Ni7Sn2Si2 (P3m1)

Ni7Sn2Si2 was derived from Fe7Ge4 (P-6m2) by replacing Ge by Sn, then replacing Fe by Ni, then making a 2 + 2 superlattice of Sn and Si (0001) planes.

PBE: plane-wave DFT (our DFT code), gave the structure
MACE-MPA-0: machine-learned potential, relaxed for itself

Computing times, on virtual CPUs of a shared Intel Xeon (Granite Rapids) server
Method | k-points | One run
PBE (our DFT code) | 9×9×3 | 1.8 min on 1 CPU
r2SCAN+rVV10 (VASP) | 9×9×3 | not given
MACE-MPA-0 | n/a | under 1 s on 1 CPU
One run is the wall time to compute the 11-atom cell from scratch, at fixed geometry with those k-points, plus any analysis of its bands, orbitals and charges, which differs between methods.

A machine-learned potential finds that this structure, once disturbed, distorts and gains at least 64 meV per atom. The density of states is a broadened average over interpolated bands, and can be 20% or more from the value at the Fermi level itself. The properties listed below are for a state with no moment on Ni.

The crystal is trigonal (P3m1). Its primitive cell in JSON:
{"lattice_angstrom": [[4.0945, 0.0, 0.0], [-2.0472, 3.5459, 0.0], [0.0, 0.0, 10.1743]], "species": ["Ni", "Ni", "Ni", "Ni", "Ni", "Ni", "Ni", "Si", "Si", "Sn", "Sn"], "fractional": [[0.0, 0.0, 0.8734], [0.0, 0.0, 0.3662], [0.0, 0.0, 0.1058], [0.0, 0.0, 0.6357], [0.6667, 0.3333, 0.5542], [0.3333, 0.6667, 0.7644], [0.3333, 0.6667, 0.2115], [0.6667, 0.3333, 0.7767], [0.3333, 0.6667, 0.9887], [0.6667, 0.3333, 0.2389], [0.3333, 0.6667, 0.4845]]}

Formation energy (eV/atom): PBE gives −0.206, MACE-MPA-0 gives −0.207
Volume per atom (Å³): PBE gives 13.43, MACE-MPA-0 gives 13.28
Density of states within 0.4 eV of E_F (states/eV per atom): PBE gives 0.59

It has no band gap in PBE, and the states at the Fermi level are mainly Ni d.

At 0 K, MACE-MPA-0 finds a vibration that is very soft or unstable.